Ba2CdGa7 (P-4m2)

Ba2CdGa7 was derived from Ba2AgIn7 (P-4m2) by replacing Ag by Cd, then replacing In by Ga.

Structure relaxed by r2SCAN in the program VASP. Relaxed separately: PBEsol (GPAW) and the machine-learned potential PET-OMat-S.

Computing times, on virtual CPUs of a shared Intel Xeon server
Method | k-points | One run
r2SCAN (VASP) | 8×8×3 | not given
PBEsol (GPAW) | 8×8×3 | 2 min on 2 CPUs
PET-OMat-S | n/a | under 1 s on 1 CPU
One run is the wall time to compute the 10-atom cell from scratch, at fixed geometry with those k-points, plus any analysis of its bands, orbitals and charges, which differs between methods.

The density of states is a broadened average over interpolated bands, and can be 20% or more from the value at the Fermi level itself.

The crystal is tetragonal (P-4m2). Its primitive cell in JSON:
{"lattice_angstrom": [[4.5926, 0.0, 0.0], [0.0, 4.5926, 0.0], [0.0, 0.0, 10.9158]], "species": ["Cd", "Ga", "Ga", "Ga", "Ga", "Ga", "Ga", "Ga", "Ba", "Ba"], "fractional": [[0.0, 0.0, 0.0], [0.5, 0.5, 0.0], [0.5, 0.5, 0.5], [0.0, 0.0, 0.5], [0.0, 0.5, 0.6259], [0.5, 0.0, 0.3741], [0.0, 0.5, 0.8641], [0.5, 0.0, 0.1359], [0.0, 0.5, 0.2563], [0.5, 0.0, 0.7437]]}

Method | Formation energy (eV/atom) | Volume per atom (Å³) | Bulk modulus (GPa) | Density of states at E_F (states/eV per atom)
r2SCAN | −0.480 | 23.02 | n/a | 0.31
PBEsol | −0.451 | 22.52 | n/a | 0.30
PET-OMat-S | −0.413 | 24.03 | 43 | n/a

It has no band gap in r2SCAN, and the states at the Fermi level are mainly Ga p. mBEEF in the program VASP has no result, as its relaxation didn't settle in 14 steps.

At 0 K, PET-OMat-S finds no imaginary vibration in a supercell of 40 atoms.